Relaxed structures: PbCdTe2

In PbCdTe2, every Cd atom was replaced by Zn or Hg. Each began in the structure of PbCdTe2, and the atoms and the lattice relaxed within its symmetry.

PbZnTe2 (R-3m), held on the lattice of PbCdTe2, relaxed in PBE (GPAW):
{"group": "R-3m", "cell": {"a": 4.48, "c": 21.873}, "sites": [["Pb", "3b", 0, 0, 0.5], ["Te", "6c", 0, 0, 0.2621], ["Zn", "3a", 0, 0, 0]]}
